Relaxed structures: SrCa5O6

Films of SrCa5O6 with (010) faces were cut to different thicknesses. Each has the bulk's composition, and bare surfaces. Indices refer to the conventional cell of the ordered crystal (C2/m). On the cubic axes of the simpler crystal in which Ca and Sr aren't told apart, (010) is of the type {110}. The in-plane lattice was held at the bulk's, and all atoms relaxed.

The (010) surface of SrCa5O6 (C2/m), 5.1 Å film, relaxed in HSE06:
12
Lattice="5.9506 0.0002 0 -1.9861 5.6146 0 0 0 16.5234" pbc="T T F"
Ca 0 0 6.646
O 3.935 1.36 6.615
Ca 1.982 2.807 6.646
O 0.029 4.255 6.615
Ca 2.975 0 8.262
O 1.03 1.377 8.262
Sr -0.993 2.807 8.262
O 2.935 4.238 8.262
Ca 0 0 9.878
O 3.935 1.36 9.908
Ca 1.982 2.807 9.878
O 0.029 4.255 9.908

The (010) surface of SrCa5O6 (C2/m), 5.1 Å film, relaxed in PBEsol:
12
Lattice="5.9129 0 0 -1.9738 5.5792 0 0 0 16.5234" pbc="T T F"
O 3.908 1.348 6.626
O 0.031 4.231 6.626
Ca 0 0 6.651
Ca 1.97 2.79 6.651
Ca 2.956 0 8.262
O 1.024 1.367 8.262
Sr -0.987 2.79 8.262
O 2.915 4.212 8.262
Ca 0 0 9.873
O 3.908 1.348 9.898
Ca 1.97 2.79 9.873
O 0.031 4.231 9.898

The (010) surface of SrCa5O6 (C2/m), 5.1 Å film, relaxed in r2SCAN:
12
Lattice="5.9487 -0.0001 0 -1.9858 5.6131 0 0 0 16.5234" pbc="T T F"
Ca 0 0 6.64
O 3.932 1.356 6.616
Ca 1.981 2.807 6.64
O 0.031 4.257 6.616
Ca 2.974 0 8.262
O 1.031 1.375 8.262
Sr -0.993 2.807 8.262
O 2.932 4.238 8.262
Ca 0 0 9.883
O 3.932 1.356 9.907
Ca 1.981 2.807 9.883
O 0.031 4.257 9.907

The (010) surface of SrCa5O6 (C2/m), 10.3 Å film, relaxed in HSE06:
24
Lattice="5.9506 0.0002 0 -1.9861 5.6146 0 0 0 21.6496" pbc="T T F"
Ca 0 0 6.632
O 3.937 1.367 6.632
Ca 1.982 2.807 6.639
O 0.027 4.247 6.632
Ca 2.975 0 8.134
O 1.036 1.367 8.119
O 2.929 4.248 8.119
Sr -0.993 2.807 8.198
Ca 0 0 9.996
Ca 1.982 2.807 10.019
O 3.964 1.376 10.085
O 0.001 4.239 10.085
Ca 2.975 0 11.63
O 0.994 1.432 11.565
O 2.971 4.183 11.565
Ca -0.993 2.807 11.653
Sr 0 0 13.452
O 3.922 1.44 13.531
Ca 1.982 2.807 13.516
O 0.043 4.174 13.531
Ca 2.975 0 15.011
O 1.02 1.44 15.018
Ca -0.993 2.807 15.017
O 2.944 4.175 15.018

The (010) surface of SrCa5O6 (C2/m), 10.3 Å film, relaxed in PBEsol:
24
Lattice="5.9129 0 0 -1.9738 5.5792 0 0 0 21.6496" pbc="T T F"
Ca 0 0 6.651
O 3.91 1.356 6.662
Ca 1.97 2.79 6.657
O 0.029 4.223 6.662
O 1.029 1.358 8.133
O 2.91 4.221 8.133
Ca 2.956 0 8.158
Sr -0.987 2.79 8.221
Ca 0 0 9.998
Ca 1.97 2.79 10.019
O 3.938 1.366 10.095
O 0.001 4.213 10.095
Ca 2.956 0 11.631
O 0.988 1.423 11.555
O 2.951 4.156 11.555
Ca -0.987 2.79 11.652
Sr 0 0 13.429
O 3.897 1.432 13.516
Ca 1.97 2.79 13.492
O 0.042 4.148 13.516
Ca 2.956 0 14.993
O 1.016 1.433 14.988
Ca -0.987 2.79 14.999
O 2.923 4.146 14.988

The (010) surface of SrCa5O6 (C2/m), 10.3 Å film, relaxed in r2SCAN:
24
Lattice="5.9487 -0.0001 0 -1.9858 5.6131 0 0 0 21.6496" pbc="T T F"
Ca 0 0 6.628
O 3.934 1.364 6.635
Ca 1.981 2.807 6.634
O 0.029 4.249 6.635
Ca 2.974 0 8.145
O 1.037 1.366 8.125
O 2.926 4.247 8.125
Sr -0.993 2.807 8.206
Ca 0 0 9.992
Ca 1.981 2.807 10.013
O 3.962 1.373 10.086
O 0.001 4.24 10.086
Ca 2.974 0 11.637
O 0.994 1.434 11.564
O 2.969 4.179 11.564
Ca -0.993 2.807 11.658
Sr 0 0 13.443
O 3.919 1.441 13.524
Ca 1.981 2.807 13.504
O 0.044 4.172 13.524
Ca 2.974 0 15.016
O 1.022 1.443 15.014
Ca -0.993 2.807 15.022
O 2.941 4.17 15.014

The (010) surface of SrCa5O6 (C2/m), 15.4 Å film, relaxed in HSE06:
36
Lattice="5.9506 0.0002 0 -1.9861 5.6146 0 0 0 26.7758" pbc="T T F"
Ca 0 0 6.619
O 3.936 1.366 6.611
Ca 1.982 2.807 6.625
O 0.028 4.249 6.611
Ca 2.975 0 8.128
O 1.035 1.368 8.119
O 2.93 4.246 8.119
Sr -0.993 2.807 8.18
Ca 0 0 9.97
O 3.964 1.371 10.04
Ca 1.982 2.807 9.991
O 0.001 4.244 10.04
Ca 2.975 0 11.64
O 1 1.436 11.597
O 2.965 4.179 11.597
Ca -0.993 2.807 11.659
Sr 0 0 13.388
O 3.91 1.451 13.388
Ca 1.982 2.807 13.388
O 0.055 4.164 13.388
Ca 2.975 0 15.136
Ca -0.993 2.807 15.117
O 1 1.436 15.179
O 2.965 4.179 15.179
O 3.964 1.371 16.736
O 0.001 4.244 16.736
Ca 0 0 16.806
Ca 1.982 2.807 16.785
Ca 2.975 0 18.648
Sr -0.993 2.807 18.596
O 1.035 1.368 18.657
O 2.93 4.246 18.657
Ca 0 0 20.157
O 3.936 1.366 20.164
Ca 1.982 2.807 20.151
O 0.028 4.249 20.164

The (010) surface of SrCa5O6 (C2/m), 15.4 Å film, relaxed in PBEsol:
36
Lattice="5.9129 0 0 -1.9738 5.5792 0 0 0 26.7758" pbc="T T F"
Ca 0 0 6.654
O 3.909 1.355 6.657
Ca 1.97 2.79 6.66
O 0.03 4.225 6.657
Ca 2.956 0 8.168
O 1.028 1.359 8.151
Sr -0.987 2.79 8.218
O 2.911 4.22 8.151
Ca 0 0 9.99
Ca 1.97 2.79 10.009
O 3.938 1.361 10.065
O 0.001 4.218 10.065
O 0.994 1.428 11.606
O 2.945 4.152 11.606
Ca 2.956 0 11.654
Ca -0.987 2.79 11.671
Sr 0 0 13.388
O 3.885 1.443 13.388
Ca 1.97 2.79 13.388
O 0.054 4.136 13.388
Ca 2.956 0 15.122
Ca -0.987 2.79 15.105
O 0.994 1.428 15.17
O 2.945 4.152 15.17
O 3.938 1.361 16.711
O 0.001 4.218 16.711
Ca 0 0 16.786
Ca 1.97 2.79 16.767
Ca 2.956 0 18.608
O 1.028 1.359 18.625
Sr -0.987 2.79 18.558
O 2.911 4.22 18.625
Ca 0 0 20.122
O 3.909 1.355 20.119
Ca 1.97 2.79 20.116
O 0.03 4.225 20.119

The (010) surface of SrCa5O6 (C2/m), 15.4 Å film, relaxed in r2SCAN:
36
Lattice="5.9487 -0.0001 0 -1.9858 5.6131 0 0 0 26.7758" pbc="T T F"
Ca 0 0 6.615
O 3.933 1.362 6.615
Ca 1.981 2.807 6.621
O 0.03 4.251 6.615
Ca 2.974 0 8.139
O 1.036 1.367 8.126
O 2.927 4.246 8.126
Sr -0.993 2.807 8.188
Ca 0 0 9.969
O 3.962 1.368 10.043
Ca 1.981 2.807 9.988
O 0.001 4.245 10.043
Ca 2.974 0 11.643
O 1 1.437 11.596
O 2.963 4.176 11.596
Ca -0.993 2.807 11.661
Sr 0 0 13.388
O 3.907 1.452 13.388
Ca 1.981 2.807 13.388
O 0.056 4.161 13.388
Ca 2.974 0 15.133
Ca -0.993 2.807 15.115
O 1 1.437 15.18
O 2.963 4.176 15.18
O 3.962 1.368 16.733
O 0.001 4.245 16.733
Ca 0 0 16.807
Ca 1.981 2.807 16.788
Ca 2.974 0 18.637
Sr -0.993 2.807 18.587
O 1.036 1.367 18.65
O 2.927 4.246 18.65
Ca 0 0 20.161
O 3.933 1.362 20.161
Ca 1.981 2.807 20.155
O 0.03 4.251 20.161
